Relaxed structures: NbMoSi

Films of NbMoSi with (001) faces were cut to different thicknesses. Each has the bulk's composition, and bare surfaces. Indices refer to the conventional cell of the ordered crystal (Pnma). The in-plane lattice was held at the bulk's, and all atoms relaxed.

NbMoSi (Pnma), relaxed in r2SCAN+rVV10:
{"group": "Pnma", "cell": {"a": 6.792, "b": 3.377, "c": 8.051}, "sites": [["Mo", "4c", 0.1362, 0.25, 0.4368], ["Nb", "4c", 0.0391, 0.25, 0.837], ["Si", "4c", 0.245, 0.75, 0.6407]]}

The (001) surface of NbMoSi (Pnma), 4.0 Å film, relaxed in r2SCAN:
6
Lattice="6.8033 0 0 0 3.3857 0 0 0 15.6072" pbc="T T F"
Si 5.065 0.846 6.569
Nb 3.04 2.539 6.687
Mo 0.97 0.846 7.358
Mo 5.833 2.539 8.249
Nb 3.763 0.846 8.92
Si 1.738 2.539 9.038

The (001) surface of NbMoSi (Pnma), 4.0 Å film, relaxed in PBEsol:
6
Lattice="6.7922 0 0 0 3.3491 0 0 0 15.6072" pbc="T T F"
Si 5.076 0.837 6.551
Nb 3.046 2.512 6.726
Mo 0.933 0.837 7.356
Mo 5.86 2.512 8.251
Nb 3.747 0.837 8.881
Si 1.716 2.512 9.057

The (001) surface of NbMoSi (Pnma), 4.0 Å film, relaxed in r2SCAN+rVV10:
6
Lattice="6.792 0 0 0 3.3769 0 0 0 15.6072" pbc="T T F"
Si 5.061 0.844 6.562
Nb 3.033 2.533 6.69
Mo 0.965 0.844 7.357
Mo 5.827 2.533 8.25
Nb 3.759 0.844 8.917
Si 1.731 2.533 9.045

The (001) surface of NbMoSi (Pnma), 8.0 Å film, relaxed in r2SCAN:
12
Lattice="6.8033 0 0 0 3.3857 0 0 0 19.6205" pbc="T T F"
Si 5.027 0.846 6.61
Nb 3.077 2.539 6.757
Mo 0.985 0.846 7.337
Mo 5.933 2.539 8.234
Si 1.688 2.539 8.995
Nb 3.699 0.846 9.13
Nb 0.298 0.846 10.49
Si 5.09 2.539 10.625
Mo 2.531 2.539 11.386
Mo 4.387 0.846 12.284
Nb 6.479 2.539 12.863
Si 1.625 0.846 13.01

The (001) surface of NbMoSi (Pnma), 8.0 Å film, relaxed in PBEsol:
12
Lattice="6.7922 0 0 0 3.3491 0 0 0 19.6205" pbc="T T F"
Si 5.028 0.837 6.611
Nb 3.063 2.512 6.78
Mo 0.979 0.837 7.333
Mo 5.933 2.512 8.249
Si 1.681 2.512 9.002
Nb 3.692 0.837 9.122
Nb 0.296 0.837 10.499
Si 5.077 2.512 10.619
Mo 2.537 2.512 11.371
Mo 4.376 0.837 12.288
Nb 6.46 2.512 12.84
Si 1.632 0.837 13.01

The (001) surface of NbMoSi (Pnma), 8.0 Å film, relaxed in r2SCAN+rVV10:
12
Lattice="6.792 0 0 0 3.3769 0 0 0 19.6205" pbc="T T F"
Si 5.024 0.844 6.606
Nb 3.071 2.533 6.758
Mo 0.982 0.844 7.335
Mo 5.922 2.533 8.239
Si 1.684 2.533 8.995
Nb 3.693 0.844 9.13
Nb 0.297 0.844 10.491
Si 5.08 2.533 10.626
Mo 2.526 2.533 11.382
Mo 4.378 0.844 12.285
Nb 6.467 2.533 12.863
Si 1.628 0.844 13.014

The (001) surface of NbMoSi (Pnma), 12.0 Å film, relaxed in r2SCAN:
18
Lattice="6.8033 0 0 0 3.3857 0 0 0 23.6338" pbc="T T F"
Si 4.984 0.846 6.608
Nb 3.031 2.539 6.738
Mo 0.937 0.846 7.308
Mo 5.882 2.539 8.227
Si 1.623 2.539 8.959
Nb 3.653 0.846 9.136
Nb 0.262 0.846 10.532
Si 5.072 2.539 10.648
Mo 2.464 2.539 11.319
Mo 4.339 0.846 12.314
Si 1.731 0.846 12.986
Nb 6.542 2.539 13.101
Nb 3.15 2.539 14.498
Si 5.18 0.846 14.675
Mo 0.921 0.846 15.406
Mo 5.866 2.539 16.326
Nb 3.772 0.846 16.896
Si 1.819 2.539 17.026

The (001) surface of NbMoSi (Pnma), 12.0 Å film, relaxed in PBEsol:
18
Lattice="6.7922 0 0 0 3.3491 0 0 0 23.6338" pbc="T T F"
Si 4.981 0.837 6.621
Nb 3.018 2.512 6.772
Mo 0.931 0.837 7.311
Mo 5.886 2.512 8.251
Si 1.616 2.512 8.974
Nb 3.643 0.837 9.136
Nb 0.255 0.837 10.548
Si 5.058 2.512 10.65
Mo 2.464 2.512 11.312
Mo 4.329 0.837 12.322
Si 1.734 0.837 12.984
Nb 6.537 2.512 13.086
Nb 3.15 2.512 14.497
Si 5.177 0.837 14.66
Mo 0.906 0.837 15.383
Mo 5.862 2.512 16.323
Nb 3.774 0.837 16.862
Si 1.811 2.512 17.012

The (001) surface of NbMoSi (Pnma), 12.0 Å film, relaxed in r2SCAN+rVV10:
18
Lattice="6.792 0 0 0 3.3769 0 0 0 23.6338" pbc="T T F"
Si 4.983 0.844 6.606
Nb 3.027 2.533 6.743
Mo 0.935 0.844 7.311
Mo 5.873 2.533 8.235
Si 1.622 2.533 8.963
Nb 3.65 0.844 9.139
Nb 0.26 0.844 10.534
Si 5.064 2.533 10.651
Mo 2.461 2.533 11.318
Mo 4.331 0.844 12.315
Si 1.728 0.844 12.983
Nb 6.532 2.533 13.1
Nb 3.142 2.533 14.495
Si 5.17 0.844 14.671
Mo 0.919 0.844 15.399
Mo 5.857 2.533 16.323
Nb 3.765 0.844 16.891
Si 1.809 2.533 17.028

The (001) surface of NbMoSi (Pnma), 16.1 Å film, relaxed in r2SCAN:
24
Lattice="6.8033 0 0 0 3.3857 0 0 0 27.6471" pbc="T T F"
Si 5.016 0.846 6.599
Nb 3.06 2.539 6.728
Mo 0.959 0.846 7.299
Mo 5.91 2.539 8.226
Si 1.652 2.539 8.946
Nb 3.683 0.846 9.123
Nb 0.276 0.846 10.512
Si 5.093 2.539 10.65
Mo 2.493 2.539 11.303
Mo 4.355 0.846 12.312
Si 1.761 0.846 12.95
Nb 6.563 2.539 13.113
Nb 3.161 2.539 14.534
Si 5.162 0.846 14.697
Mo 0.953 0.846 15.335
Mo 5.895 2.539 16.344
Si 1.691 2.539 16.997
Nb 3.678 0.846 17.135
Nb 0.282 0.846 18.524
Si 5.053 2.539 18.701
Mo 2.509 2.539 19.421
Mo 4.36 0.846 20.348
Nb 6.462 2.539 20.919
Si 1.614 0.846 21.048

The (001) surface of NbMoSi (Pnma), 16.1 Å film, relaxed in PBEsol:
24
Lattice="6.7922 0 0 0 3.3491 0 0 0 27.6471" pbc="T T F"
Si 5.013 0.837 6.617
Nb 3.048 2.512 6.771
Mo 0.953 0.837 7.313
Mo 5.912 2.512 8.255
Si 1.643 2.512 8.971
Nb 3.675 0.837 9.133
Nb 0.273 0.837 10.54
Si 5.082 2.512 10.66
Mo 2.495 2.512 11.305
Mo 4.345 0.837 12.326
Si 1.762 0.837 12.956
Nb 6.553 2.512 13.109
Nb 3.157 2.512 14.538
Si 5.158 0.837 14.691
Mo 0.949 0.837 15.321
Mo 5.891 2.512 16.342
Si 1.686 2.512 16.987
Nb 3.669 0.837 17.107
Nb 0.279 0.837 18.514
Si 5.039 2.512 18.676
Mo 2.515 2.512 19.393
Mo 4.349 0.837 20.334
Nb 6.444 2.512 20.877
Si 1.617 0.837 21.03

The (001) surface of NbMoSi (Pnma), 16.1 Å film, relaxed in r2SCAN+rVV10:
24
Lattice="6.792 0 0 0 3.3769 0 0 0 27.6471" pbc="T T F"
Si 5.012 0.844 6.6
Nb 3.054 2.533 6.736
Mo 0.955 0.844 7.305
Mo 5.899 2.533 8.235
Si 1.649 2.533 8.953
Nb 3.679 0.844 9.129
Nb 0.276 0.844 10.519
Si 5.085 2.533 10.655
Mo 2.489 2.533 11.305
Mo 4.347 0.844 12.315
Si 1.757 0.844 12.951
Nb 6.551 2.533 13.115
Nb 3.155 2.533 14.532
Si 5.153 0.844 14.696
Mo 0.951 0.844 15.332
Mo 5.885 2.533 16.342
Si 1.689 2.533 16.992
Nb 3.672 0.844 17.128
Nb 0.283 0.844 18.518
Si 5.045 2.533 18.694
Mo 2.503 2.533 19.412
Mo 4.351 0.844 20.342
Nb 6.45 2.533 20.911
Si 1.616 0.844 21.047
